Relaxed structures: CeO2

Films of CeO2 with (100) faces were cut to different thicknesses. Each has the bulk's composition, and bare surfaces. The in-plane lattice was held at the bulk's, and all atoms relaxed.

The (100) surface of CeO2 (I41/amd), 4.2 Å film, relaxed in LDA:
12
Lattice="11.6069 0 0 0 4.2297 0 0 0 15.1167" pbc="T T F"
O 10.803 0 6.475
O 3.705 2.115 6.475
O 6.428 0 6.551
O 8.08 2.115 6.551
Ce 8.721 0 6.732
Ce 5.788 2.115 6.732
Ce 11.591 0 8.385
Ce 2.917 2.115 8.385
O 2.277 0 8.566
O 9.509 0 8.642
O 0.625 2.115 8.566
O 5 2.115 8.642

The (100) surface of CeO2 (I41/amd), 6.4 Å film, relaxed in LDA:
18
Lattice="11.6069 0 0 0 4.2297 0 0 0 17.2334" pbc="T T F"
O 6.426 0 6.308
O 8.082 2.115 6.308
Ce 8.731 0 6.524
Ce 5.777 2.115 6.524
O 10.757 0 6.611
O 3.752 2.115 6.611
O 2.272 0 8.617
O 9.075 0 8.617
Ce 11.585 0 8.617
O 0.63 2.115 8.617
Ce 2.924 2.115 8.617
O 5.434 2.115 8.617
O 10.757 0 10.623
O 3.752 2.115 10.623
Ce 8.731 0 10.709
Ce 5.777 2.115 10.709
O 6.426 0 10.925
O 8.082 2.115 10.925

The (100) surface of CeO2 (I41/amd), 8.5 Å film, relaxed in LDA:
24
Lattice="11.6069 0 0 0 4.2297 0 0 0 19.35" pbc="T T F"
O 6.431 0 6.42
O 8.077 2.115 6.42
O 10.75 0 6.545
O 3.758 2.115 6.545
Ce 8.723 0 6.614
Ce 5.786 2.115 6.614
O 2.274 0 8.535
Ce 11.601 0 8.524
O 0.628 2.115 8.535
Ce 2.907 2.115 8.524
O 9.252 0 8.671
O 5.257 2.115 8.671
O 11.06 0 10.679
O 3.448 2.115 10.679
O 6.432 0 10.815
Ce 8.711 0 10.826
Ce 5.798 2.115 10.826
O 8.077 2.115 10.815
Ce 11.589 0 12.736
Ce 2.919 2.115 12.736
O 9.562 0 12.805
O 4.947 2.115 12.805
O 2.274 0 12.93
O 0.628 2.115 12.93
